Relaxed structures: AuBiO2

In AuBiO2, every Bi atom was replaced by In or Sb. Each began in the structure of AuBiO2, and the atoms and the lattice relaxed within its symmetry.

AuBiO2 (P63/mmc), unstable to distortion according to a learned potential, relaxed in r2SCAN (VASP):
{"group": "P6_3/mmc", "cell": {"a": 3.736, "c": 12.223}, "sites": [["Au", "2c", "1/3", "2/3", 0.25], ["Bi", "2a", 0, 0, 0], ["O", "4f", "1/3", "2/3", 0.0852]]}

AuBiO2 (P63/mmc), unstable to distortion according to a learned potential, relaxed in optPBE-vdW (VASP):
{"group": "P6_3/mmc", "cell": {"a": 3.771, "c": 12.399}, "sites": [["Au", "2c", "1/3", "2/3", 0.25], ["Bi", "2a", 0, 0, 0], ["O", "4f", "1/3", "2/3", 0.0854]]}

AuBiO2 (P63/mmc), unstable to distortion according to a learned potential, relaxed in optB88-vdW (SIESTA):
{"group": "P6_3/mmc", "cell": {"a": 3.769, "c": 12.468}, "sites": [["Au", "2c", "1/3", "2/3", 0.25], ["Bi", "2a", 0, 0, 0], ["O", "4f", "1/3", "2/3", 0.0859]]}

AuInO2 (P63/mmc), relaxed in r2SCAN (VASP):
{"group": "P6_3/mmc", "cell": {"a": 3.325, "c": 12.383}, "sites": [["Au", "2c", "1/3", "2/3", 0.25], ["In", "2a", 0, 0, 0], ["O", "4f", "1/3", "2/3", 0.0843]]}

AuInO2 (P63/mmc), relaxed in optPBE-vdW (VASP):
{"group": "P6_3/mmc", "cell": {"a": 3.371, "c": 12.545}, "sites": [["Au", "2c", "1/3", "2/3", 0.25], ["In", "2a", 0, 0, 0], ["O", "4f", "1/3", "2/3", 0.0844]]}

AuInO2 (P63/mmc), relaxed in optB88-vdW (SIESTA):
{"group": "P6_3/mmc", "cell": {"a": 3.362, "c": 12.604}, "sites": [["Au", "2c", "1/3", "2/3", 0.25], ["In", "2a", 0, 0, 0], ["O", "4f", "1/3", "2/3", 0.0846]]}

AuSbO2 (P63/mmc), unstable to distortion according to a learned potential, relaxed in PBEsol (VASP):
{"group": "P6_3/mmc", "cell": {"a": 3.602, "c": 12.112}, "sites": [["Au", "2c", "1/3", "2/3", 0.25], ["O", "4f", "1/3", "2/3", 0.0844], ["Sb", "2a", 0, 0, 0]]}

AuSbO2 (P63/mmc), unstable to distortion according to a learned potential, relaxed in optPBE-vdW (VASP):
{"group": "P6_3/mmc", "cell": {"a": 3.652, "c": 12.388}, "sites": [["Au", "2c", "1/3", "2/3", 0.25], ["O", "4f", "1/3", "2/3", 0.0845], ["Sb", "2a", 0, 0, 0]]}

AuSbO2 (P63/mmc), unstable to distortion according to a learned potential, relaxed in optB88-vdW (SIESTA):
{"group": "P6_3/mmc", "cell": {"a": 3.648, "c": 12.511}, "sites": [["Au", "2c", "1/3", "2/3", 0.25], ["O", "4f", "1/3", "2/3", 0.0856], ["Sb", "2a", 0, 0, 0]]}

AuInO2 (P63/mmc), held on the lattice of AuBiO2, relaxed in r2SCAN (VASP):
{"group": "P6_3/mmc", "cell": {"a": 3.736, "c": 12.223}, "sites": [["Au", "2c", "1/3", "2/3", 0.25], ["In", "2a", 0, 0, 0], ["O", "4f", "1/3", "2/3", 0.0791]]}

AuInO2 (P63/mmc), held on the lattice of AuBiO2, relaxed in PBEsol (VASP):
{"group": "P6_3/mmc", "cell": {"a": 3.726, "c": 12.134}, "sites": [["Au", "2c", "1/3", "2/3", 0.25], ["In", "2a", 0, 0, 0], ["O", "4f", "1/3", "2/3", 0.08]]}

AuInO2 (P63/mmc), held on the lattice of AuBiO2, relaxed in optPBE-vdW (VASP):
{"group": "P6_3/mmc", "cell": {"a": 3.772, "c": 12.396}, "sites": [["Au", "2c", "1/3", "2/3", 0.25], ["In", "2a", 0, 0, 0], ["O", "4f", "1/3", "2/3", 0.0801]]}

AuInO2 (P63/mmc), held on the lattice of AuBiO2, relaxed in optB88-vdW (SIESTA):
{"group": "P6_3/mmc", "cell": {"a": 3.77, "c": 12.464}, "sites": [["Au", "2c", "1/3", "2/3", 0.25], ["In", "2a", 0, 0, 0], ["O", "4f", "1/3", "2/3", 0.0801]]}
